Relaxed structures: Cs2IrOCl5

One point defect at a time was put into Cs2IrOCl5: Ir vacancy; Cl interstitial. The perfect cell has 36 atoms. Its lattice was held, and the atoms relaxed.

Cs2IrOCl5 (Cmcm), spin-polarized, relaxed in PBEsol:
{"group": "Cmcm", "cell": {"a": 7.037, "b": 16.41, "c": 8.634}, "sites": [["Cl", "4c", 0, 0.2413, 0.75], ["Cl", "16h", 0.236, 0.3807, 0.5591], ["Cs", "4c", 0, 0.0293, 0.75], ["Cs", "4c", 0, 0.2751, 0.25], ["Ir", "4c", 0, 0.3867, 0.75], ["O", "4c", 0, 0.4954, 0.75]]}

A neutral Ir vacancy in Cs2IrOCl5 (Cmcm), 36-atom cell, spin-polarized, relaxed in PBEsol:
35
Lattice="3.5183 -8.2052 0 7.0367 0 8.6336 -7.0367 0 8.6336" pbc="T T T"
Cs -0.176 -0.436 2.185
Cs 3.389 -3.641 2.32
Cl 1.499 -6.172 3.753
Cl 5.33 -6.219 3.921
Cl 1.952 -1.425 4.396
Cl -1.929 -2.031 4.806
Cs 3.497 -7.89 6.475
Cl 3.712 -4.689 6.475
Cs 7.037 -4.599 6.475
Cs 0.552 -3.933 6.475
Ir -3.563 -1.949 6.475
O 4.298 -1.479 6.475
O -3.585 -0.165 6.475
Cl 5.227 -1.854 7.876
Cl -5.214 -2.046 8.142
Cl -1.929 -2.031 8.144
Cl 1.952 -1.425 8.554
Cl 5.33 -6.219 9.03
Cl 8.636 -6.241 9.069
Cl 1.499 -6.172 9.198
Cl -1.788 -6.191 9.298
Cs 3.389 -3.641 10.63
O 6.974 -8.098 10.71
Ir 6.929 -6.328 10.678
Cl 6.94 -3.934 10.653
Cs -0.176 -0.436 10.765
O -0.063 -8.098 10.874
Ir -0.107 -6.328 10.906
Cl -0.097 -3.934 10.931
Cl 5.249 -6.191 12.286
Cl 1.599 -6.241 12.515
Cl 1.823 -2.046 13.442
Cl -1.81 -1.854 13.708
Cs 4 -7.588 15.109
Cl 3.508 -4.31 15.109

A neutral Cl interstitial in Cs2IrOCl5 (Cmcm), 36-atom cell, spin-polarized, relaxed in PBEsol:
37
Lattice="3.5183 -8.2052 0 7.0367 0 8.6336 -7.0367 0 8.6336" pbc="T T T"
Cs -0.289 -0.47 2.137
Cl 5.288 -6.116 3.663
Cl 1.551 -6.237 3.798
Cl -1.927 -1.971 4.814
Cl 1.81 -2.261 4.92
Cs 3.532 -7.76 6.419
O 3.415 -0.205 6.406
O -3.578 -0.051 6.431
Cs -0.108 -4.581 6.488
Cs 6.982 -4.547 6.519
Ir -3.596 -1.834 6.453
Ir 3.47 -1.986 6.553
Cl 3.503 -4.351 6.698
Cl -5.258 -1.893 8.099
Cl -1.927 -1.936 8.088
Cl 1.774 -1.987 8.167
Cl 5.118 -1.932 8.192
Cl -1.695 -6.189 9.026
Cl 8.547 -6.318 9.094
Cl 1.648 -6.024 9.064
Cl 5.257 -6.264 9.151
O 0.146 -7.969 10.512
Cs -3.62 -3.885 10.557
Ir -0.053 -6.084 10.678
Cl 6.952 -3.971 10.744
Cl -0.129 -3.762 10.68
O 6.923 -8.141 10.816
Ir 6.919 -6.356 10.786
Cs 3.432 -3.626 10.786
Cs -0.231 -0.375 10.772
Cl -4.086 -0.775 11.701
Cl 5.27 -6.222 12.435
Cl 1.536 -6.048 12.378
Cl 1.775 -1.938 13.442
Cl -1.857 -2.16 13.593
Cs 3.415 -7.725 15.056
Cl 3.42 -4.225 15.121
